Relaxed structures: AgCu7O4

In AgCu7O4, every Cu atom was replaced by Li or Na. Each began in the structure of AgCu7O4, and the atoms and the lattice relaxed within its symmetry.

AgCu7O4 (R-3m), relaxed in PBEsol (VASP):
{"group": "R-3m", "cell": {"a": 6.063, "c": 14.89}, "sites": [["Ag", "3a", 0, 0, 0], ["Cu", "3b", 0, 0, 0.5], ["Cu", "9d", 0, 0.5, 0.5], ["Cu", "9e", 0, 0.5, 0], ["O", "6c", 0, 0, 0.1391], ["O", "6c", 0, 0, 0.3753]]}

AgCu7O4 (R-3m), relaxed in WC (SIESTA):
{"group": "R-3m", "cell": {"a": 6.16, "c": 14.201}, "sites": [["Ag", "3a", 0, 0, 0], ["Cu", "3b", 0, 0, 0.5], ["Cu", "9d", 0, 0.5, 0.5], ["Cu", "9e", 0, 0.5, 0], ["O", "6c", 0, 0, 0.1479], ["O", "6c", 0, 0, 0.3705]]}

AgLi7O4 (R-3m), unstable to distortion according to a learned potential, relaxed in PBEsol (VASP):
{"group": "R-3m", "cell": {"a": 5.969, "c": 14.602}, "sites": [["Ag", "3a", 0, 0, 0], ["Li", "3b", 0, 0, 0.5], ["Li", "9d", 0, 0.5, 0.5], ["Li", "9e", 0, 0.5, 0], ["O", "6c", 0, 0, 0.1387], ["O", "6c", 0, 0, 0.3768]]}

AgNa7O4 (R-3m), unstable to distortion according to a learned potential, relaxed in PBEsol (VASP):
{"group": "R-3m", "cell": {"a": 7.159, "c": 16.374}, "sites": [["Ag", "3a", 0, 0, 0], ["Na", "3b", 0, 0, 0.5], ["Na", "9d", 0, 0.5, 0.5], ["Na", "9e", 0, 0.5, 0], ["O", "6c", 0, 0, 0.1234], ["O", "6c", 0, 0, 0.3701]]}

AgNa7O4 (R-3m), unstable to distortion according to a learned potential, relaxed in WC (SIESTA):
{"group": "R-3m", "cell": {"a": 7.143, "c": 16.364}, "sites": [["Ag", "3a", 0, 0, 0], ["Na", "3b", 0, 0, 0.5], ["Na", "9d", 0, 0.5, 0.5], ["Na", "9e", 0, 0.5, 0], ["O", "6c", 0, 0, 0.1244], ["O", "6c", 0, 0, 0.3701]]}
